Relaxed structures: Ir

Superlattices of Ir and Ag were built with (001) interfaces. Each has n planes of Ir and then n of Ag, and n was varied. Each stands free: its atoms and lattice relaxed, so the two kinds of layer share one in-plane lattice. The two pure crystals are given unstrained, in the same structure.

Ir (Fm-3m), relaxed in revPBE (GPAW):
{"group": "Fm-3m", "cell": {"a": 3.878}, "sites": [["Ir", "4a", 0, 0, 0]]}

AgIr (P4/mmm), 1 + 1 superlattice, relaxed in PBE (VASP):
{"group": "P4/mmm", "cell": {"a": 2.693, "c": 4.434}, "sites": [["Ag", "1a", 0, 0, 0], ["Ir", "1d", 0.5, 0.5, 0.5]]}

AgIr (P4/mmm), 1 + 1 superlattice, relaxed in revPBE (GPAW):
{"group": "P4/mmm", "cell": {"a": 2.706, "c": 4.455}, "sites": [["Ag", "1a", 0, 0, 0], ["Ir", "1d", 0.5, 0.5, 0.5]]}

AgIr (P4/mmm), 3 + 3 superlattice, relaxed in PBE (VASP):
{"group": "P4/mmm", "cell": {"a": 2.785, "c": 12.361}, "sites": [["Ag", "1c", 0.5, 0.5, 0], ["Ag", "2g", 0, 0, 0.1784], ["Ir", "1b", 0, 0, 0.5], ["Ir", "2h", 0.5, 0.5, 0.3511]]}
